Relaxed structures: BaSrTiSnO6

In BaSrTiSnO6, every Ba atom was replaced by Ca or Pb. Each began in the structure of BaSrTiSnO6, and the atoms and the lattice relaxed within its symmetry.

SrPbTiSnO6 (Pmm2), held on the lattice of BaSrTiSnO6, relaxed in LDA:
{"group": "Pmm2", "cell": {"a": 5.593, "b": 5.616, "c": 4.017}, "sites": [["O", "1a", 0, 0, 0.0097], ["O", "1d", 0.5, 0.5, 0.0277], ["O", "4i", 0.2536, 0.26, 0.5344], ["Pb", "1c", 0.5, 0, 0.9294], ["Sn", "1a", 0, 0, 0.503], ["Sr", "1b", 0, 0.5, 0.9785], ["Ti", "1d", 0.5, 0.5, 0.472]]}
